Computed properties of NbSi4C3Ge2 (P3m1)

NbSi4C3Ge2 was derived from SnSi4C3Ge2 (P3m1; itself made from SiC by substitution) by replacing Sn by Zr, then replacing Zr by Nb.

PBEsol: plane-wave DFT (GPAW), gave the structure
MACE-MPA-0: machine-learned potential, relaxed for itself
PBE: plane-wave DFT (VASP), relaxed for itself

Computing times, on virtual CPUs of a shared server
Method | k-points | One run
PBEsol (GPAW) | 11×11×2 | 1.9 min on 2 CPUs
PBE (VASP) | 11×11×2 | not given
SCAN (VASP) | 11×11×2 | not given
MACE-MPA-0 | n/a | under 1 s on 1 CPU
One run is the wall time to compute the 10-atom cell from scratch, at fixed geometry with those k-points, plus any analysis of its bands, orbitals and charges, which differs between methods.

A machine-learned potential finds that this structure, once disturbed, distorts and gains at least 62 meV per atom. The density of states is a broadened average over interpolated bands, and can be 20% or more from the value at the Fermi level itself. The formation energy's elemental references include diamond-cubic C.

The crystal is trigonal (P3m1). Its primitive cell in fractional coordinates:
a, b, c = 3.028, 3.028, 17.265 Å; α, β, γ = 90°, 90°, 120°
C 0 0 0.8994
C 0 0 0.606
C 0.3333 0.6667 0.7522
Si 0 0 0.7882
Si 0.3333 0.6667 0.9358
Si 0.6667 0.3333 0.2075
Si 0.3333 0.6667 0.6405
Ge 0.6667 0.3333 0.3559
Ge 0.3333 0.6667 0.0803
Nb 0 0 0.4842

Method | Formation energy (eV/atom) | Volume per atom (Å³) | Density of states at E_F (states/eV per atom)
PBEsol | 0.099 | 13.71 | 0.39
MACE-MPA-0 | 0.032 | 14.01 | n/a
PBE | 0.104 | 14.09 | 0.38

It has no band gap in PBEsol.

At 0 K, MACE-MPA-0 finds it unstable against strain. In PBEsol it is unstable against its elements.